Relaxed structures: W7Mo5

One point defect at a time was put into W7Mo5: W-on-Mo antisite (site 2 of 3); W vacancy (site 1 of 3); Mo-on-W antisite (site 2 of 3). The perfect cell has 24 atoms. Its lattice was held, and the atoms relaxed.

W7Mo5 (Cmmm), relaxed in r2SCAN:
{"group": "Cmmm", "cell": {"a": 6.327, "b": 18.938, "c": 3.164}, "sites": [["Mo", "2b", 0, 0.5, 0], ["Mo", "4f", 0.25, 0.25, 0.5], ["Mo", "4i", 0, 0.3329, 0], ["W", "2a", 0, 0, 0], ["W", "4i", 0, 0.1667, 0], ["W", "8q", 0.2493, 0.4165, 0.5]]}

W7Mo5 (Cmmm), relaxed in PBEsol:
{"group": "Cmmm", "cell": {"a": 6.288, "b": 18.851, "c": 3.146}, "sites": [["Mo", "2b", 0, 0.5, 0], ["Mo", "4f", 0.25, 0.25, 0.5], ["Mo", "4i", 0, 0.3328, 0], ["W", "2a", 0, 0, 0], ["W", "4i", 0, 0.1668, 0], ["W", "8q", 0.2491, 0.4164, 0.5]]}

A neutral W-on-Mo antisite (site 2 of 3) in W7Mo5 (Cmmm), 24-atom cell, relaxed in r2SCAN:
{"group": "P2/m", "cell": {"a": 6.327, "b": 6.328, "c": 9.983, "beta": 108.47}, "sites": [["Mo", "1f", 0, 0.5, 0.5], ["Mo", "1g", 0.5, 0, 0.5], ["Mo", "1h", 0.5, 0.5, 0.5], ["Mo", "2j", 0.5, 0.25, 0], ["Mo", "4o", 0.3331, 0.2502, 0.6659], ["W", "1c", 0, 0, 0.5], ["W", "2i", 0, 0.2501, 0], ["W", "2m", 0.1671, 0, 0.8328], ["W", "2m", 0.3341, 0, 0.1668], ["W", "2n", 0.1673, 0.5, 0.8331], ["W", "2n", 0.334, 0.5, 0.1667], ["W", "4o", 0.1668, 0.2502, 0.3333]]}

A neutral W-on-Mo antisite (site 2 of 3) in W7Mo5 (Cmmm), 24-atom cell, relaxed in PBEsol:
{"group": "P2/m", "cell": {"a": 6.288, "b": 6.293, "c": 9.936, "beta": 108.45}, "sites": [["Mo", "1f", 0, 0.5, 0.5], ["Mo", "1g", 0.5, 0, 0.5], ["Mo", "1h", 0.5, 0.5, 0.5], ["Mo", "2j", 0.5, 0.25, 0], ["Mo", "4o", 0.3331, 0.2502, 0.6658], ["W", "1c", 0, 0, 0.5], ["W", "2i", 0, 0.2501, 0], ["W", "2m", 0.1672, 0, 0.8327], ["W", "2m", 0.3344, 0, 0.167], ["W", "2n", 0.1674, 0.5, 0.833], ["W", "2n", 0.3343, 0.5, 0.1669], ["W", "4o", 0.167, 0.2503, 0.3335]]}

A neutral W vacancy (site 1 of 3) in W7Mo5 (Cmmm), 24-atom cell, relaxed in r2SCAN:
{"group": "Cmmm", "cell": {"a": 6.327, "b": 18.938, "c": 6.328}, "sites": [["Mo", "2b", 0, 0.5, 0], ["Mo", "2c", 0, 0.5, 0.5], ["Mo", "4i", 0, 0.3327, 0], ["Mo", "4j", 0, 0.3349, 0.5], ["Mo", "8m", 0.25, 0.25, 0.25], ["W", "2d", 0, 0, 0.5], ["W", "4i", 0, 0.1651, 0], ["W", "4j", 0, 0.1669, 0.5], ["W", "16r", 0.2484, 0.0828, 0.248]]}

A neutral W vacancy (site 1 of 3) in W7Mo5 (Cmmm), 24-atom cell, relaxed in PBEsol:
{"group": "Cmmm", "cell": {"a": 6.288, "b": 18.851, "c": 6.293}, "sites": [["Mo", "2b", 0, 0.5, 0], ["Mo", "2c", 0, 0.5, 0.5], ["Mo", "4i", 0, 0.3328, 0], ["Mo", "4j", 0, 0.3349, 0.5], ["Mo", "8m", 0.25, 0.25, 0.2501], ["W", "2d", 0, 0, 0.5], ["W", "4i", 0, 0.1654, 0], ["W", "4j", 0, 0.167, 0.5], ["W", "16r", 0.2483, 0.0827, 0.2478]]}

A neutral Mo-on-W antisite (site 2 of 3) in W7Mo5 (Cmmm), 24-atom cell, relaxed in r2SCAN:
24
Lattice="6.3267 0 0 0 0 6.3285 -3.1633 -9.4688 0" pbc="T T T"
Mo 0 -9.467 0
Mo 0 -6.304 0
Mo 3.163 -6.313 0
W 0 -3.158 0
Mo 3.163 -3.163 0
W 0 -0.002 0
W -1.579 -7.886 1.581
W 1.579 -7.886 1.581
Mo -1.582 -4.735 1.581
Mo 1.582 -4.735 1.581
W 1.586 -1.581 1.582
W 4.741 -1.581 1.582
Mo 0 -9.467 3.164
Mo 0 -6.304 3.164
W 3.163 -6.312 3.164
W 0 -3.16 3.164
Mo 3.163 -3.166 3.164
W 0 0.001 3.164
W -1.579 -7.886 4.748
W 1.579 -7.886 4.748
Mo -1.582 -4.735 4.747
Mo 1.582 -4.735 4.747
W 1.586 -1.581 4.747
W 4.741 -1.581 4.747

A neutral Mo-on-W antisite (site 2 of 3) in W7Mo5 (Cmmm), 24-atom cell, relaxed in PBEsol:
24
Lattice="6.2882 0 0 0 0 6.2929 -3.1441 -9.4256 0" pbc="T T T"
Mo 0 -9.424 0
Mo 0 -6.274 0
Mo 3.144 -6.282 0
Mo 3.144 -3.15 0
W 0 -3.146 0
W 0 -0.001 0
W -1.568 -7.848 1.572
W 1.568 -7.848 1.572
Mo -1.573 -4.714 1.572
Mo 1.573 -4.714 1.572
W 1.577 -1.575 1.573
W 4.711 -1.575 1.573
Mo 0 -9.424 3.146
Mo 0 -6.275 3.146
W 3.144 -6.28 3.146
Mo 3.144 -3.153 3.146
W 0 -3.148 3.146
W 0 0.001 3.146
W -1.568 -7.848 4.721
W 1.568 -7.848 4.721
Mo -1.573 -4.714 4.721
Mo 1.573 -4.714 4.721
W 1.577 -1.575 4.72
W 4.711 -1.575 4.72
